Computed properties of V2SSe2Te (P3m1)

This crystal was built from Mo2SSe2Te (P3m1; itself made from MoS2 by substitution) by replacing Mo by V.

How was it computed?
GPAW relaxed the cell in PBE+D3(BJ), with GPAW's PBE PAW data sets, plane waves to 550 eV, Gaussian smearing of 0.1 eV, D3(BJ) dispersion. That geometry also served for r2SCAN (our DFT code).

Computing times, on virtual CPUs of a shared Intel Xeon (Granite Rapids) server
Method | k-points | One run
PBE+D3(BJ) (GPAW) | 13×13×3 | 1.9 min on 6 CPUs
r2SCAN (our DFT code) | 13×13×3 | not given
One run is the wall time to compute the 6-atom cell from scratch, at fixed geometry with those k-points, plus any analysis of its bands, orbitals and charges, which differs between methods.

The density of states is a broadened average over interpolated bands, and can be 20% or more from the value at the Fermi level itself. The formation energy's elemental references include the S8 molecule. Bulk V2SSe2Te was computed with parallel spins. At its relaxed geometry under PBE+D3(BJ), one antiparallel start ends about 45 meV per magnetic atom higher, and no other order was tried.

Where are the atoms?
The crystal is trigonal (P3m1). Its primitive cell in POSCAR format:
V2SSe2Te
1.0
1.6517 -2.8609 0
-3.3035 0 0
0 0 -12.4897
S Se V Te
1 2 2 1
Direct
0.3333 0.6667 0.6225
0.6667 0.3333 0.3922
0.3333 0.6667 0.8649
0.6667 0.3333 0.7341
0.3333 0.6667 0.2691
0.6667 0.3333 0.1172

What does the calculation predict?
Formation energy (eV/atom): PBE+D3(BJ) gives −0.652
Spin moment per atom (μB): PBE+D3(BJ) gives 0.29, r2SCAN gives 0.32
Volume per atom (Å³): PBE+D3(BJ) gives 19.67
Density of states at E_F (states/eV per atom): PBE+D3(BJ) gives 0.51, r2SCAN gives 0.28

It has no band gap in PBE+D3(BJ), and the states at the Fermi level are mainly V d. LDA in our DFT code has no result, as it didn't converge within the allowed steps.